Sr2TaNbN2O4 (P4cc)

Sr2TaNbN2O4 was modelled from SrNbNO2 (I4cm) by replacing 50% of the Nb by Ta in an ordered pattern, then rearranging the Ta and Nb atoms into a pattern of space group P4cc.

Method
Structure relaxed by HSE06 in the program VASP. Relaxed separately: r2SCAN (VASP) and the machine-learned potential MACE-MPA-0.

Computing times, on virtual CPUs of a shared Intel Xeon server
Method | k-points | One run
HSE06 (VASP) | 3×3×2 | not given
r2SCAN (VASP) | 4×4×3 | not given
MS1 (VASP) | 4×4×3 | not given
MACE-MPA-0 | n/a | under 1 s on 1 CPU
PBEsol+DMFT (w2dynamics) | 6×6×4 | 17 min on 8 CPUs
One run is the wall time to compute the 20-atom cell from scratch, at fixed geometry with those k-points, plus any analysis of its bands, orbitals and charges, which differs between methods. Semilocal runs correct the energies, forces and stresses of HSE06 (VASP) for a coarse k-mesh, and a single run's time leaves them out. DMFT's k-points and times are for primitive cells, which can have fewer atoms, and one run covers its bands and all the iterations of its loop.

The HSE06 k-mesh is coarse, which can put its gap about 0.05 eV off.

Structure
The crystal is tetragonal (P4cc). Its primitive cell in extended XYZ format, in Å:
20
Lattice="-5.5734 0 0 0 -5.5734 0 0 0 8.5381" pbc="T T T"
N 0 0 0.194
N -2.787 -2.787 4.493
N 0 0 4.463
N -2.787 -2.787 0.224
O -4.434 -1.646 2.296
O -1.646 -4.434 6.565
O -3.927 -4.434 2.296
O -1.14 -1.646 6.565
O -1.14 -3.927 2.296
O -3.927 -1.14 6.565
O -1.646 -1.14 2.296
O -4.434 -3.927 6.565
Sr -2.787 0 0.003
Sr 0 -2.787 4.272
Sr 0 -2.787 0.003
Sr -2.787 0 4.272
Ta 0 0 2.055
Ta 0 0 6.324
Nb -2.787 -2.787 6.3
Nb -2.787 -2.787 2.03

Ta has 2 N at 1.86 to 2.41 and 4 O at 2.02 Å; Nb has 1 N at 1.81 and 4 O at 2.02 Å.

Stability
At 0 K, MACE-MPA-0 finds no imaginary vibration in a supercell of 80 atoms.

Properties
Property | HSE06 | r2SCAN | MACE-MPA-0
Band gap (eV) | 2.73 | 1.76 | n/a
Formation energy (eV/atom) | −2.456 | −2.632 | −2.407
Volume per atom (Å³) | 13.26 | 13.34 | 13.61
Bulk modulus (GPa) | n/a | n/a | 143
Harmonic-mean electron mass (m_e) | n/a | 0.579 | n/a

In HSE06 the conduction edge is mainly Nb d and Ta d. Dynamical mean-field theory (PBEsol+DMFT in w2dynamics; U = 3.1 eV and J = 0.48 eV on Nb d; a static U of 6 eV on N p and 8 eV on O p) describes the paramagnet at 600 K. Such results depend on U and J, and a gap is typically 0.6 eV off. The paramagnet is an insulator, whose states are 2% Nb d just below the gap and 61% just above. It has a gap of about 2.2 eV and no large unscreened d moment.